Sc2TaNbO8 (Pmma)

This crystal was derived from ScTaO4 (Cmmm; itself made from NbO2 by substitution) by making a 2 + 2 superlattice of Ta and Nb (100) planes ({110} on the underlying tetragonal axes).

Method
The geometry is from PBE (VASP, 520 eV cutoff) under symmetry constraints. Values from the machine-learned potential SevenNet-0 follow a separate relaxation.

Computing times, on virtual CPUs of a shared server
Method | k-points | One run
PBE (VASP) | 7×3×2 | 4.5 min on 6 CPUs
SevenNet-0 | n/a | under 1 s on 1 CPU
One run is the wall time to compute the 24-atom cell from scratch, at fixed geometry with those k-points, plus any analysis of its bands, orbitals and charges, which differs between methods.

Properties
Property | PBE | SevenNet-0
Band gap (eV) | 2.18 | n/a
Formation energy (eV/atom) | −3.107 | −3.101
Volume per atom (Å³) | 12.16 | 12.29
Harmonic-mean electron mass (m_e) | 0.961 | n/a
Harmonic-mean hole mass (m_e) | 2.20 | n/a

In PBE the gap is direct in this ordered cell; the valence edge is mainly O p; the conduction edge is mainly Nb d.

Stability
At 0 K, SevenNet-0 finds it unstable, with imaginary vibration at the zone centre (down to 69i cm⁻¹).

Structure
data_Sc2TaNbO8
_symmetry_space_group_name_H-M 'Pmma'
_symmetry_Int_Tables_number 51
_cell_length_a 6.931
_cell_length_b 3.136
_cell_length_c 13.428
_cell_angle_alpha 90
_cell_angle_beta 90
_cell_angle_gamma 90
loop_
_atom_site_label
_atom_site_fract_x
_atom_site_fract_y
_atom_site_fract_z
O1 0.5641 0 0.1249
O2 0.0637 0 0.375
O3 0.25 0.5 0.0214
O4 0.25 0.5 0.522
O5 0.25 0.5 0.7286
O6 0.25 0.5 0.228
Sc1 0.25 0 0.1249
Sc2 0.25 0 0.6252
Nb1 0.75 0.5 0.1249
Ta1 0.25 0.5 0.3749

Sc has 6 O at 2.09 to 2.18 Å; Ta has 6 O at 1.97 to 2.03 Å; Nb has 6 O at 1.96 to 2.03 Å.